Relaxed structures: CsNa2Bi

The amount of Ge in CsNa2Bi was varied, by putting it in place of one Bi atom in cells of 32 and 16 atoms. In each cell the atoms and the lattice relaxed.

CsNa2Bi (Pmmn), relaxed in r2SCAN+SOC (our DFT code):
{"group": "Pmmn", "origin": 2, "cell": {"a": 5.503, "b": 7.635, "c": 7.889}, "sites": [["Bi", "2b", 0.25, 0.75, 0.6968], ["Cs", "2a", 0.25, 0.25, 0.9163], ["Na", "4e", 0.25, 0.0366, 0.3959]]}

CsNa2Bi (Pmmn), relaxed in LDA (SIESTA):
{"group": "Pmmn", "origin": 2, "cell": {"a": 5.373, "b": 7.492, "c": 7.339}, "sites": [["Bi", "2b", 0.25, 0.75, 0.7063], ["Cs", "2a", 0.25, 0.25, 0.9041], ["Na", "4e", 0.25, 0.0347, 0.3885]]}

Ge substituting for Bi in CsNa2Bi (Pmmn), 12.5% Ge, relaxed in r2SCAN (our DFT code):
{"group": "Imm2", "cell": {"a": 10.929, "b": 15.339, "c": 15.613}, "sites": [["Bi", "2a", 0, 0, 0.3511], ["Bi", "2a", 0, 0, 0.8465], ["Bi", "2b", 0, 0.5, 0.3471], ["Bi", "8e", 0.2497, 0.2484, 0.1523], ["Cs", "4c", 0.2445, 0.5, 0.0437], ["Cs", "4c", 0.2486, 0, 0.0424], ["Cs", "4d", 0, 0.2503, 0.4568], ["Cs", "4d", 0, 0.2507, 0.9557], ["Ge", "2b", 0, 0.5, 0.8424], ["Na", "4d", 0, 0.143, 0.2002], ["Na", "4d", 0, 0.1462, 0.697], ["Na", "4d", 0, 0.3547, 0.1983], ["Na", "4d", 0, 0.3623, 0.6972], ["Na", "8e", 0.2433, 0.3954, 0.8035], ["Na", "8e", 0.2496, 0.106, 0.8018]]}

Ge substituting for Bi in CsNa2Bi (Pmmn), 12.5% Ge, relaxed in PBEsol (our DFT code):
{"group": "Imm2", "cell": {"a": 10.884, "b": 14.953, "c": 15.586}, "sites": [["Bi", "2a", 0, 0, 0.3548], ["Bi", "2a", 0, 0, 0.8514], ["Bi", "2b", 0, 0.5, 0.3524], ["Bi", "8e", 0.2496, 0.2488, 0.1476], ["Cs", "4c", 0.2447, 0.5, 0.0418], ["Cs", "4c", 0.2483, 0, 0.0408], ["Cs", "4d", 0, 0.2503, 0.4586], ["Cs", "4d", 0, 0.2514, 0.9574], ["Ge", "2b", 0, 0.5, 0.8471], ["Na", "4d", 0, 0.1407, 0.1987], ["Na", "4d", 0, 0.1433, 0.6961], ["Na", "4d", 0, 0.3579, 0.1975], ["Na", "4d", 0, 0.3649, 0.6959], ["Na", "8e", 0.2439, 0.3926, 0.8044], ["Na", "8e", 0.2496, 0.1087, 0.8033]]}

Ge substituting for Bi in CsNa2Bi (Pmmn), 12.5% Ge, relaxed in r2SCAN+SOC (our DFT code):
{"group": "Imm2", "cell": {"a": 10.917, "b": 15.216, "c": 15.817}, "sites": [["Bi", "2a", 0, 0, 0.3506], ["Bi", "2a", 0, 0, 0.8471], ["Bi", "2b", 0, 0.5, 0.3482], ["Bi", "8e", 0.2494, 0.2491, 0.1517], ["Cs", "4c", 0.2432, 0.5, 0.0407], ["Cs", "4c", 0.2482, 0, 0.0417], ["Cs", "4d", 0, 0.2499, 0.4585], ["Cs", "4d", 0, 0.2518, 0.957], ["Ge", "2b", 0, 0.5, 0.8433], ["Na", "4d", 0, 0.1428, 0.201], ["Na", "4d", 0, 0.1456, 0.6973], ["Na", "4d", 0, 0.3566, 0.198], ["Na", "4d", 0, 0.3652, 0.6979], ["Na", "8e", 0.2407, 0.3949, 0.8033], ["Na", "8e", 0.2496, 0.107, 0.8017]]}

Ge substituting for Bi in CsNa2Bi (Pmmn), 12.5% Ge, relaxed in HSE06 (our DFT code):
{"group": "Imm2", "cell": {"a": 10.903, "b": 15.275, "c": 15.806}, "sites": [["Bi", "2a", 0, 0, 0.3511], ["Bi", "2a", 0, 0, 0.8476], ["Bi", "2b", 0, 0.5, 0.3483], ["Bi", "8e", 0.2495, 0.249, 0.1506], ["Cs", "4c", 0.2439, 0.5, 0.0442], ["Cs", "4c", 0.2491, 0, 0.0408], ["Cs", "4d", 0, 0.2505, 0.9574], ["Cs", "4d", 0, 0.2506, 0.4589], ["Ge", "2b", 0, 0.5, 0.8458], ["Na", "4d", 0, 0.1433, 0.1996], ["Na", "4d", 0, 0.1467, 0.6985], ["Na", "4d", 0, 0.3552, 0.199], ["Na", "4d", 0, 0.3636, 0.698], ["Na", "8e", 0.2434, 0.3923, 0.802], ["Na", "8e", 0.2497, 0.1064, 0.801]]}

Ge substituting for Bi in CsNa2Bi (Pmmn), 12.5% Ge, relaxed in LDA (SIESTA):
{"group": "Imm2", "cell": {"a": 10.64, "b": 14.831, "c": 14.919}, "sites": [["Bi", "2a", 0, 0, 0.1485], ["Bi", "2a", 0, 0, 0.6436], ["Bi", "2b", 0, 0.5, 0.6476], ["Bi", "8e", 0.2497, 0.2485, 0.8531], ["Cs", "4c", 0.2418, 0.5, 0.9538], ["Cs", "4c", 0.2484, 0, 0.9558], ["Cs", "4d", 0, 0.2505, 0.5454], ["Cs", "4d", 0, 0.2513, 0.0466], ["Ge", "2b", 0, 0.5, 0.1511], ["Na", "4d", 0, 0.1406, 0.8027], ["Na", "4d", 0, 0.1433, 0.3065], ["Na", "4d", 0, 0.3566, 0.8037], ["Na", "4d", 0, 0.3652, 0.305], ["Na", "8e", 0.2429, 0.3926, 0.1938], ["Na", "8e", 0.2494, 0.1084, 0.1956]]}

Ge substituting for Bi in CsNa2Bi (Pmmn), 25% Ge, relaxed in r2SCAN (our DFT code) (doubtful):
{"group": "Fmm2", "cell": {"a": 10.865, "b": 15.257, "c": 15.622}, "sites": [["Bi", "4a", 0, 0, 0.3987], ["Bi", "8b", 0.25, 0.25, 0.0974], ["Cs", "8c", 0, 0.249, 0.7935], ["Cs", "8d", 0.2379, 0, 0.708], ["Ge", "4a", 0, 0, 0.9101], ["Na", "8c", 0, 0.1354, 0.0571], ["Na", "8c", 0, 0.1484, 0.5456], ["Na", "16e", 0.2424, 0.1046, 0.947]]}

Ge substituting for Bi in CsNa2Bi (Pmmn), 25% Ge, relaxed in PBEsol (our DFT code):
{"group": "Fmm2", "cell": {"a": 10.816, "b": 14.861, "c": 15.601}, "sites": [["Bi", "4a", 0, 0, 0.3937], ["Bi", "8b", 0.25, 0.25, 0.1022], ["Cs", "8c", 0, 0.2484, 0.7917], ["Cs", "8d", 0.2369, 0, 0.7098], ["Ge", "4a", 0, 0, 0.9053], ["Na", "8c", 0, 0.1318, 0.0591], ["Na", "8c", 0, 0.1465, 0.546], ["Na", "16e", 0.2423, 0.1075, 0.9458]]}

Ge substituting for Bi in CsNa2Bi (Pmmn), 25% Ge, relaxed in r2SCAN+SOC (our DFT code):
{"group": "Fmm2", "cell": {"a": 10.857, "b": 15.118, "c": 15.831}, "sites": [["Bi", "4a", 0, 0, 0.3989], ["Bi", "8b", 0.25, 0.25, 0.0983], ["Cs", "8c", 0, 0.2487, 0.7919], ["Cs", "8d", 0.2369, 0, 0.71], ["Ge", "4a", 0, 0, 0.9089], ["Na", "8c", 0, 0.132, 0.0569], ["Na", "8c", 0, 0.1486, 0.5447], ["Na", "16e", 0.2402, 0.1051, 0.9472]]}

Ge substituting for Bi in CsNa2Bi (Pmmn), 25% Ge, relaxed in HSE06 (our DFT code):
{"group": "Fmm2", "cell": {"a": 10.747, "b": 15.231, "c": 15.96}, "sites": [["Bi", "4a", 0, 0, 0.6003], ["Bi", "8b", 0.25, 0.25, 0.4001], ["Cs", "8c", 0, 0.2499, 0.2099], ["Cs", "8d", 0.2379, 0, 0.2919], ["Ge", "4a", 0, 0, 0.0945], ["Na", "8c", 0, 0.134, 0.9443], ["Na", "8c", 0, 0.1497, 0.4539], ["Na", "16e", 0.2414, 0.1082, 0.0513]]}

Ge substituting for Bi in CsNa2Bi (Pmmn), 25% Ge, relaxed in LDA (SIESTA):
{"group": "Fmm2", "cell": {"a": 10.599, "b": 14.737, "c": 14.832}, "sites": [["Bi", "4a", 0, 0, 0.391], ["Bi", "8b", 0.25, 0.25, 0.1027], ["Cs", "8c", 0, 0.2465, 0.7962], ["Cs", "8d", 0.2324, 0, 0.7055], ["Ge", "4a", 0, 0, 0.9054], ["Na", "8c", 0, 0.13, 0.0635], ["Na", "8c", 0, 0.1484, 0.5452], ["Na", "16e", 0.2416, 0.1065, 0.9443]]}
